Relaxed structures: Hf

The outermost plane of Hf on both faces of a (10-10) film of Hf was replaced by Ti, Ta or W. The film has 8 atoms in its cell. They relaxed, at the in-plane lattice that an earlier step gave it.

A (10-10) film of Hf, about 11 Å thick, relaxed in PBEsol (VASP):
8
Lattice="3.1567 0 0 0 4.9894 0 0 0 22.1053" pbc="T T F"
Hf 1.578 3.742 6.599
Hf 0 1.247 7.46
Hf 0 3.742 9.207
Hf 1.578 1.247 10.158
Hf 1.578 3.742 11.947
Hf 0 1.247 12.898
Hf 0 3.742 14.645
Hf 1.578 1.247 15.506

A (10-10) film of Hf, about 11 Å thick, with Ti for the outermost Hf, spin-polarized, relaxed in PBEsol (VASP):
8
Lattice="3.1567 0 0 0 4.9894 0 0 0 21.907" pbc="T T F"
Ti 1.578 3.742 6.682
Hf 0 1.247 7.376
Hf 0 3.742 9.126
Hf 1.578 1.247 10.037
Hf 1.578 3.742 11.87
Hf 0 1.247 12.781
Hf 0 3.742 14.531
Ti 1.578 1.247 15.225

A (10-10) film of Hf, about 11 Å thick, with Ta for the outermost Hf, relaxed in PBEsol (VASP):
8
Lattice="3.1567 0 0 0 4.9894 0 0 0 21.907" pbc="T T F"
Ta 1.578 3.742 6.933
Hf 0 1.247 7.233
Hf 0 3.742 9.257
Hf 1.578 1.247 9.923
Hf 1.578 3.742 11.984
Hf 0 1.247 12.65
Hf 0 3.742 14.674
Ta 1.578 1.247 14.974

A (10-10) film of Hf, about 11 Å thick, with W for the outermost Hf, relaxed in PBEsol (VASP):
8
Lattice="3.1567 0 0 0 4.9894 0 0 0 21.907" pbc="T T F"
Hf 0 1.247 7.198
W 1.578 3.742 7.211
Hf 0 3.742 9.397
Hf 1.578 1.247 9.803
Hf 1.578 3.742 12.104
Hf 0 1.247 12.51
W 1.578 1.247 14.696
Hf 0 3.742 14.709
